Relaxed structures: HfZrC2

In HfZrC2, every Zr atom was replaced by Ti or Ta. Each began in the structure of HfZrC2, and the atoms and the lattice relaxed within its symmetry.

HfTaC2 (R-3m), relaxed in PBE (GPAW):
{"group": "R-3m", "cell": {"a": 3.221, "c": 15.841}, "sites": [["C", "6c", 0, 0, 0.2533], ["Hf", "3b", 0, 0, 0.5], ["Ta", "3a", 0, 0, 0]]}

HfTaC2 (R-3m), held on the lattice of HfZrC2, relaxed in PBE (GPAW):
{"group": "R-3m", "cell": {"a": 3.309, "c": 16.208}, "sites": [["C", "6c", 0, 0, 0.2536], ["Hf", "3b", 0, 0, 0.5], ["Ta", "3a", 0, 0, 0]]}
